Relaxed structures: SbPbAsO6

In SbPbAsO6, every As atom was replaced by P or Bi. Each began in the structure of SbPbAsO6, and the atoms and the lattice relaxed within its symmetry.

SbPbPO6 (P312), held on the lattice of SbPbAsO6, relaxed in PBE (GPAW):
{"group": "P312", "cell": {"a": 5.18, "c": 5.504}, "sites": [["O", "6l", 0.296, 0.0346, 0.3132], ["P", "1b", 0, 0, 0.5], ["Pb", "1c", "1/3", "2/3", 0], ["Sb", "1f", "2/3", "1/3", 0.5]]}
